Relaxed structures: GeAs2Te4

In GeAs2Te4, one Ge atom in 4 was replaced by P, In or Sb. All runs used one cell of 28 atoms, in which the atoms and the lattice relaxed.

P substituting for Ge in GeAs2Te4 (R-3m), 1 in 4, relaxed in r2SCAN+rVV10 (doubtful):
{"group": "R3m", "cell": {"a": 8.185, "c": 40.313}, "sites": [["As", "3a", 0, 0, 0.4157], ["As", "3a", 0, 0, 0.5722], ["As", "9b", 0.0017, 0.5008, 0.5785], ["As", "9b", 0.0073, 0.5036, 0.4264], ["Ge", "9b", 0.0071, 0.5036, 0.0038], ["P", "3a", 0, 0, 0.9872], ["Te", "3a", 0, 0, 0.1301], ["Te", "3a", 0, 0, 0.2902], ["Te", "3a", 0, 0, 0.7108], ["Te", "3a", 0, 0, 0.8721], ["Te", "9b", 0.0015, 0.5008, 0.7096], ["Te", "9b", 0.0027, 0.5014, 0.1282], ["Te", "9b", 0.0069, 0.5034, 0.8719], ["Te", "9b", 0.1699, 0.3399, 0.6234]]}

P substituting for Ge in GeAs2Te4 (R-3m), 1 in 4, relaxed in rVV10:
{"group": "R3m", "cell": {"a": 8.41, "c": 40.44}, "sites": [["As", "3a", 0, 0, 0.4175], ["As", "3a", 0, 0, 0.568], ["As", "9b", 0.0013, 0.5007, 0.5764], ["As", "9b", 0.0076, 0.5038, 0.4291], ["Ge", "9b", 0.0069, 0.5034, 0.0045], ["P", "3a", 0, 0, 0.9859], ["Te", "3a", 0, 0, 0.1321], ["Te", "3a", 0, 0, 0.2885], ["Te", "3a", 0, 0, 0.7118], ["Te", "3a", 0, 0, 0.8694], ["Te", "9b", 0.0035, 0.5017, 0.1312], ["Te", "9b", 0.007, 0.5035, 0.869], ["Te", "9b", 0.1667, 0.3334, 0.0444], ["Te", "9b", 0.1717, 0.3435, 0.6222]]}

In substituting for Ge in GeAs2Te4 (R-3m), 1 in 4, relaxed in r2SCAN+rVV10:
{"group": "R-3m", "cell": {"a": 8.22, "c": 39.979}, "sites": [["As", "6c", 0, 0, 0.4242], ["As", "18h", 0.0019, 0.501, 0.4237], ["Ge", "9e", 0, 0.5, 0], ["In", "3a", 0, 0, 0], ["Te", "6c", 0, 0, 0.1288], ["Te", "6c", 0, 0, 0.2898], ["Te", "18h", 0.0035, 0.5017, 0.8708], ["Te", "18h", 0.0067, 0.5033, 0.2891]]}

In substituting for Ge in GeAs2Te4 (R-3m), 1 in 4, relaxed in rVV10:
{"group": "R-3m", "cell": {"a": 8.445, "c": 39.957}, "sites": [["As", "6c", 0, 0, 0.4247], ["As", "18h", 0.0032, 0.5016, 0.4268], ["Ge", "9e", 0, 0.5, 0], ["In", "3a", 0, 0, 0], ["Te", "6c", 0, 0, 0.1322], ["Te", "6c", 0, 0, 0.2882], ["Te", "18h", 0.0025, 0.5013, 0.8678], ["Te", "18h", 0.0077, 0.5038, 0.2876]]}

Sb substituting for Ge in GeAs2Te4 (R-3m), 1 in 4, relaxed in r2SCAN+rVV10:
{"group": "R-3m", "cell": {"a": 8.249, "c": 40.026}, "sites": [["As", "6c", 0, 0, 0.4262], ["As", "18h", 0.0013, 0.5007, 0.4232], ["Ge", "9e", 0, 0.5, 0], ["Sb", "3a", 0, 0, 0], ["Te", "6c", 0, 0, 0.1278], ["Te", "6c", 0, 0, 0.2901], ["Te", "18h", 0.005, 0.5025, 0.871], ["Te", "18h", 0.0087, 0.5043, 0.2888]]}

Sb substituting for Ge in GeAs2Te4 (R-3m), 1 in 4, relaxed in rVV10:
{"group": "R-3m", "cell": {"a": 8.489, "c": 39.805}, "sites": [["As", "6c", 0, 0, 0.4288], ["As", "18h", 0.0012, 0.5006, 0.4257], ["Ge", "9e", 0, 0.5, 0], ["Sb", "3a", 0, 0, 0], ["Te", "6c", 0, 0, 0.131], ["Te", "6c", 0, 0, 0.2886], ["Te", "18h", 0.0034, 0.5017, 0.8679], ["Te", "18h", 0.0073, 0.5036, 0.2876]]}
